Hf2Ti4NbN7 (I4mm)

The starting structure is that of TiN (Fm-3m), with 2/7 of the Ti replaced by Hf and 1/7 of the Ti replaced by Nb in one ordered arrangement.

The geometry is from r2SCAN (our DFT code, 500 eV cutoff) under symmetry constraints. Values from the machine-learned potential PET-OMat-S and the hybrid HSE06 (our DFT code) follow a separate relaxation.

Computing times, on virtual CPUs of a shared AMD EPYC server
Method | k-points | One run
r2SCAN (our DFT code) | 11×11×11 | 2.6 min on 2 CPUs
r2SCAN (VASP) | 11×11×11 | not given
TM (VASP) | 11×11×11 | not given
r2SCAN+rVV10+SOC (our DFT code) | 11×11×11 | 3.9 min on 4 CPUs
HSE06 (our DFT code) | 10×10×10 | 88 s on 16 CPUs
PET-OMat-S | n/a | under 1 s on 1 CPU
One run is the wall time to compute the 14-atom cell from scratch, at fixed geometry with those k-points, plus any analysis of its bands, orbitals and charges, which differs between methods.

HSE06 tends to make a metal's bands too wide and its moments too large, so a GGA is often nearer to measurement. The density of states is a broadened average over interpolated bands, and can be 20% or more from the value at the Fermi level itself. The k-mesh alone can make changes of about 3% in the density of states, so its trend here is hardly resolved.

The crystal is tetragonal (I4mm). Its primitive cell in extended XYZ format, in Å:
14
Lattice="0 -3.0858 0 -3.0858 0 0 1.5429 -1.5429 -15.3098" pbc="T T T"
N 0 -3.086 -2.267
N -1.543 -1.543 -4.446
N 0 -3.086 -6.568
N -1.543 -1.543 -8.686
N 0 -3.086 -10.875
N -1.543 -1.543 -13.049
N -1.543 -1.543 -0.028
Ti 0 -3.086 -4.558
Ti -1.543 -1.543 -6.566
Ti 0 -3.086 -8.578
Ti 0 -3.086 -13.209
Nb -1.543 -1.543 -15.183
Hf -1.543 -1.543 -2.272
Hf -1.543 -1.543 -10.885

Property | r2SCAN | PET-OMat-S | HSE06
Formation energy (eV/atom) | −1.799 | −1.662 | −1.680
Bulk modulus (GPa) | n/a | 257 | n/a
Density of states within 0.4 eV of E_F (states/eV per atom) | 0.40 | n/a | 0.31

At 0 K, PET-OMat-S finds it unstable, with imaginary vibration in a supercell of 56 atoms (down to 48i cm⁻¹).